Crystal record: TiWInC (P-6m2)

This crystal was built from TiVInC (P-6m2) by replacing V by W.

The DFT code relaxed the cell in r2SCAN, with the DFT code's soft PAW datasets, plane waves to 500 eV, Gaussian smearing of 0.1 eV. A copy was also relaxed with the hybrid HSE06.

Computing times, on virtual CPUs of a shared AMD EPYC server
Method | k-points | One run
r2SCAN | 15×15×3 | 60 s on 1 CPU
r2SCAN+SOC | 15×15×3 | 2.2 min on 1 CPU
HSE06 | 12×12×3 | 46 s on 6 CPUs
PBEsol+DMFT (w2dynamics) | 16×16×4 | not given
One run is the wall time to compute the 8-atom cell from scratch, at fixed geometry with those k-points, plus any analysis of its bands, orbitals and charges, which differs between methods. DMFT's k-points and times are for primitive cells, which can have fewer atoms, and one run covers its bands and all the iterations of its loop.

The formation energy's elemental references include diamond-cubic C. The resistivity is only the part that phonons cause in a perfect, ordered crystal, by the Boltzmann equation with harmonic phonons and no thermal expansion. In tests, half of 74 compounds measured 1.1 to 2 times r2SCAN's value, or 1.2 to 2.1 times PBEsol's, in part from their defects. A quarter measured more, carbides often several times as much, and a few about a third less than was computed. Spin-orbit coupling is left out, and can matter with W: in tests with Ta, W, Re, Ir and Pt, leaving it out put the resistivity 4 to 36% low. The mean over directions is the inverse of the mean conductivity, and is near a polycrystal's value. HSE06 tends to make a metal's bands too wide and its moments too large, so a GGA is often nearer to measurement.

data_TiWInC
_symmetry_space_group_name_H-M 'P-6m2'
_symmetry_Int_Tables_number 187
_cell_length_a 3.093
_cell_length_b 3.093
_cell_length_c 14.086
_cell_angle_alpha 90
_cell_angle_beta 90
_cell_angle_gamma 120
loop_
_atom_site_label
_atom_site_fract_x
_atom_site_fract_y
_atom_site_fract_z
C1 0.3333 0.6667 0.2509
Ti1 0.6667 0.3333 0.3291
W1 0 0 0.1681
In1 0.6667 0.3333 0
In2 0 0 0.5

Method | Formation energy (eV/atom) | Volume per atom (Å³) | Resistivity from phonons at 300 K (mean over directions), in μΩ cm
r2SCAN | −0.398 | 14.59 | 45.5
HSE06 | −0.382 | 14.46 | n/a

It has no band gap in r2SCAN, and the states at the Fermi level are mainly W d and Ti d. It has none in HSE06 either. Dynamical mean-field theory (PBEsol+DMFT in w2dynamics; U = 3.7 eV and J = 0.57 eV on Ti d) describes the paramagnet at 600 K. Such results depend on U and J. The paramagnet is a Fermi liquid. It has a mass enhancement of 1.1 and no large unscreened d moment.

At 0 K, r2SCAN finds no imaginary vibration in a supercell of 400 atoms.